Computed properties of Pt3CoSi4 (Cmc21)

This crystal was built from Pt3NiSi4 (Cmc21; itself made from PtSi by substitution) by replacing Ni by Co.

Structure relaxed by PBEsol in the program VASP. Relaxed separately: the machine-learned potential PET-OMat-S.

Computing times, on virtual CPUs of a shared server
Method | k-points | One run
PBEsol (VASP) | 5×5×6 | 1.9 min on 4 CPUs
r2SCAN (VASP) | 5×5×6 | 5.7 min on 8 CPUs
PET-OMat-S | n/a | under 1 s on 1 CPU
One run is the wall time to compute the 16-atom cell from scratch, at fixed geometry with those k-points, plus any analysis of its bands, orbitals and charges, which differs between methods.

The density of states is a broadened average over interpolated bands, and can be 20% or more from the value at the Fermi level itself. The properties listed below are for a state with no moment on Co.

Method | Formation energy (eV/atom) | Volume per atom (Å³) | Bulk modulus (GPa) | Density of states within 0.4 eV of E_F (states/eV per atom)
PBEsol | −0.731 | 14.02 | n/a | 0.25
PET-OMat-S | −0.639 | 14.44 | 178 | n/a

It has no band gap in PBEsol, and the states at the Fermi level are mainly Co d and Pt d.

At 0 K, PET-OMat-S finds no imaginary vibration in a supercell of 32 atoms.

data_Pt3CoSi4
_symmetry_space_group_name_H-M 'Cmc21'
_symmetry_Int_Tables_number 36
_cell_length_a 7.064
_cell_length_b 11.768
_cell_length_c 5.395
_cell_angle_alpha 90
_cell_angle_beta 90
_cell_angle_gamma 90
loop_
_atom_site_label
_atom_site_fract_x
_atom_site_fract_y
_atom_site_fract_z
Si1 0 0.0934 0.8418
Si2 0.2412 0.1723 0.1781
Si3 0 0.4145 0.3051
Co1 0 0.7236 0.4999
Pt1 0 0.2258 0.5016
Pt2 0.2514 0.0317 0.4976